Crystal record: TaTiMo2 (P2/m)

TaTiMo2 was derived from TaWMo2 (P2/m; itself made from WMo by substitution) by replacing W by Ti.

Method
Structure relaxed by PBEsol in a DFT program. Relaxed separately: the machine-learned potential MACE-MPA-0.

Computing times, on virtual CPUs of a shared Intel Xeon (Granite Rapids) server
Method | k-points | One run
PBEsol | 13×8×7 | 84 s on 1 CPU
r2SCAN | 13×8×7 | 97 s on 2 CPUs
MACE-MPA-0 | n/a | under 1 s on 1 CPU
One run is the wall time to compute the 4-atom cell from scratch, at fixed geometry with those k-points, plus any analysis of its bands, orbitals and charges, which differs between methods.

The plasma energy is the unscreened one, from the bands' slopes on the Fermi surface, which was sampled on a fine grid of its own, and not on the k-mesh. It is not the plasmon's energy, which is shifted by transitions between bands. Among metals that have been measured, Drude fits to optical data mostly come within 10% of such values for simple and noble metals. They are up to about 40% lower for transition metals and their compounds, and lower still for strongly correlated ones. The mean over directions is a root mean square. Spin-orbit coupling can matter with Ta: in tests on metals with 5d elements, it lowered the plasma energy by 5% typically and 17% at most. The resistivity is only the part that phonons cause in a perfect, ordered crystal, by the Boltzmann equation with harmonic phonons and no thermal expansion. In tests, half of 39 compounds measured 1.2 to 2 times PBEsol's, in part from their defects. A third measured more, carbides often several times as much, and a few somewhat less. Spin-orbit coupling is left out, and can matter with Ta: in tests with Ta, W, Re, Ir and Pt, leaving it out put the resistivity 4 to 36% low. The mean over directions is the inverse of the mean conductivity, and is near a polycrystal's value.

Properties
Formation energy (eV/atom): PBEsol gives −0.084, MACE-MPA-0 gives −0.091
Volume per atom (Å³): PBEsol gives 15.91, MACE-MPA-0 gives 16.39
Resistivity from phonons at 300 K (mean over directions), in μΩ cm: PBEsol gives 17.9
Drude plasma energy (mean over directions), in eV: PBEsol gives 6.87

It has no band gap in PBEsol, and the states at the Fermi level are mainly Ti d and Mo d.

Stability
At 0 K, PBEsol finds no imaginary vibration in a supercell of 96 atoms.

Structure
The crystal is monoclinic, P2/m (No. 10), with a = 2.802 Å, b = 4.363 Å, c = 5.271 Å, β = 99.0°. Its sites are Mo 2m (0.253, 0, 0.253); Ta 1e (1/2, 1/2, 0); Ti 1f (0, 1/2, 1/2).